Cubic TlMn4Ni3O12 from first principles

The starting structure is that of NaMn7O12 (Im-3), with the Mn on one of its sites replaced by Ni, and Na replaced by Tl.

Method
VASP relaxed the atoms and the lattice in PBE+U, with PBE PAW potentials (O, Mn_pv, Ni_pv, Tl_d), a 520 eV cutoff, Gaussian smearing of 0.05 eV, U = 3.9 eV on Mn d, U = 6.2 eV on Ni d and 4×4×4 k-points along the computed cell's own vectors. r2SCAN was run once at that geometry, with no U, from the same starting spins. The spins are collinear and spin–orbit coupling is left out, so no moment has an orbital part. An atom's moment is the part within a sphere round it, so the atoms' moments needn't add up to the cell's. In a test, such moments on V to Ni lay typically 0.2 to 0.4 μB from measured ordered moments. In a test, a search of spin orders like the one below ended with antiparallel spins for three in four known antiferromagnets, and with parallel ones for seven in eight ferromagnets.

Computing times, on virtual CPUs of a shared server
Method | k-points | Work | Runs | Total CPU time
PBE+U (VASP) | 4×4×4 | 1 cell of 20 atoms, relaxed | 26 | 16 h
r2SCAN (VASP) | 4×4×4 | 1 cell of 20 atoms, fixed geometry | 1 | 21 min
A total includes any relaxation, mostly from another method's geometry, and further runs for band edges, spin states, other properties or references, whose cells and meshes can differ.

In a metal, r2SCAN tends to overstate moments. The PBE+U formation energy is against the pure elements, each relaxed by the same method but with no U on Mn or Ni. It includes the fitted corrections of Wang et al. (2021) that the Materials Project uses: −0.687 eV for each O, −1.668 eV for each Mn and −2.541 eV for each Ni. In a test on known compounds, such values lay typically 0.05 eV per atom from measured enthalpies, and over 0.18 in one case of ten. It doesn't show whether the crystal is stable against other compounds.

Results
Property | Method and value
Net spin moment of the 20-atom cell | PBE+U gives 18.97 μB, r2SCAN gives 18.94 μB
Formation energy | PBE+U gives −1.472 eV/atom
Volume | PBE+U gives 10.19 Å³ per atom

In PBE+U the state given has parallel spins, and no gap or one of under 0.1 eV. Its spins started with sizes of 5 μB on Mn and 3 μB on Ni. The crystal was first relaxed from a start with parallel spins, and two other patterns of signs were then tried at that geometry. The first state is the one given. The nearest other had antiparallel spins that don't cancel, with a net moment of 6.97 μB for this cell, and lay 2 meV per atom of Mn or Ni above it. So small a difference leaves the true order open. The relaxation kept the symmetry of the atoms and their starting spins. Any distortions of under 0.02 Å were then averaged out.

Structure
The crystal is cubic (Im-3). Its 20-atom cell in JSON:
{"lattice_angstrom": [[-3.7074, 3.7074, 3.7074], [3.7074, -3.7074, 3.7074], [3.7074, 3.7074, -3.7074]], "species": ["O", "O", "O", "O", "O", "O", "O", "O", "O", "O", "O", "O", "Mn", "Mn", "Mn", "Mn", "Ni", "Ni", "Ni", "Tl"], "fractional": [[0.8166, 0.1191, 0.3024], [0.8166, 0.5142, 0.6976], [0.8809, 0.6976, 0.1834], [0.4858, 0.3024, 0.1834], [0.3024, 0.8166, 0.1191], [0.1834, 0.8809, 0.6976], [0.6976, 0.8166, 0.5142], [0.1834, 0.4858, 0.3024], [0.1191, 0.3024, 0.8166], [0.3024, 0.1834, 0.4858], [0.6976, 0.1834, 0.8809], [0.5142, 0.6976, 0.8166], [0.5, 0.0, 0.0], [0.0, 0.5, 0.0], [0.5, 0.5, 0.5], [0.0, 0.0, 0.5], [0.0, 0.5, 0.5], [0.5, 0.5, 0.0], [0.5, 0.0, 0.5], [0.0, 0.0, 0.0]]}

Spin moments in μB, in the same order of atoms:
PBE+U: −0.05 −0.05 −0.05 −0.05 −0.05 −0.05 −0.05 −0.05 −0.05 −0.05 −0.05 −0.05 3.48 3.48 3.48 3.48 1.76 1.76 1.76 0.05
r2SCAN: 0.05 0.05 0.05 0.05 0.05 0.05 0.05 0.05 0.05 0.05 0.05 0.05 3.24 3.24 3.24 3.24 1.61 1.61 1.61 0.03